Computed properties of Cs3P2Br7Cl2 (Cm)

This crystal was built from Cs3Sb2Cl9 (P321) by replacing Sb by P, then replacing 77.8% of the Cl by Br in an ordered pattern.

r2SCAN: meta-GGA DFT (VASP), gave the structure
HSE06@PBE: hybrid DFT (GPAW), at the r2SCAN geometry
PBEsol: plane-wave DFT (VASP), relaxed for itself
SevenNet-0: machine-learned potential, relaxed for itself

Computing times, on virtual CPUs of a shared Intel Xeon server
Method | k-points | One run
r2SCAN (VASP) | 4×4×3 | not given
r2SCAN (GPAW) | 4×4×3 | 12 min on 8 CPUs
PBEsol (VASP) | 4×4×3 | not given
rSCAN (Quantum ESPRESSO) | 4×4×3 | not given
HSE06@PBE (GPAW) | 3×3×2 | 4.3 min on 4 CPUs
SevenNet-0 | n/a | under 1 s on 1 CPU
One run is the wall time to compute the 14-atom cell from scratch, at fixed geometry with those k-points, plus any analysis of its bands, orbitals and charges, which differs between methods.

The formation energy's elemental references include the Br2 molecule and orthorhombic P.

Monoclinic, Cm (No. 8), with a = 13.211 Å, b = 7.670 Å, c = 9.302 Å, β = 90.4°
Br 4b (0.2530, 0.254, 0.008), 2a (0.1791, 0, 0.669), 4b (0.4129, 0.229, 0.676), 4b (0.0880, 0.270, 0.327)
Cl 2a (0.4896, 0, 0.977), 2a (0.8039, 0, 0.320)
P 2a (0.6709, 0, 0.191), 2a (0.3427, 0, 0.818)
Cs 2a (0.6673, 0, 0.687), 2a (0.3325, 0, 0.322), 2a (0.0064, 0, 0.995)

Property | r2SCAN | HSE06@PBE | PBEsol | SevenNet-0
Band gap (eV) | 1.99 | 2.50 | 1.62 | n/a
Formation energy (eV/atom) | −1.283 | n/a | −1.196 | −1.148
Volume per atom (Å³) | 33.66 | n/a | 31.66 | 37.39
Bulk modulus (GPa) | n/a | n/a | n/a | 8
Harmonic-mean hole mass (m_e) | 1.16 | n/a | 1.05 | n/a

In r2SCAN the gap is direct; the valence edge is mainly Br p and P s; the conduction edge is mainly P p and Br p.

At 0 K, SevenNet-0 finds no imaginary vibration in a supercell of 56 atoms.